Relaxed structures: ZnSe

The crystal structure of ZnSe was changed from wurtzite to zinc blende, rocksalt or NiAs type. The composition was held, and the atoms and the lattice relaxed within each structure's symmetry.

ZnSe (Fm-3m), unstable to distortion according to a learned potential, relaxed in LAK (VASP):
{"group": "Fm-3m", "cell": {"a": 5.412}, "sites": [["Se", "4b", 0, 0, 0.5], ["Zn", "4a", 0, 0, 0]]}

ZnSe (P63/mmc), unstable to distortion according to a learned potential, relaxed in PBE (VASP):
{"group": "P6_3/mmc", "cell": {"a": 3.826, "c": 6.177}, "sites": [["Se", "2c", "1/3", "2/3", 0.25], ["Zn", "2a", 0, 0, 0]]}
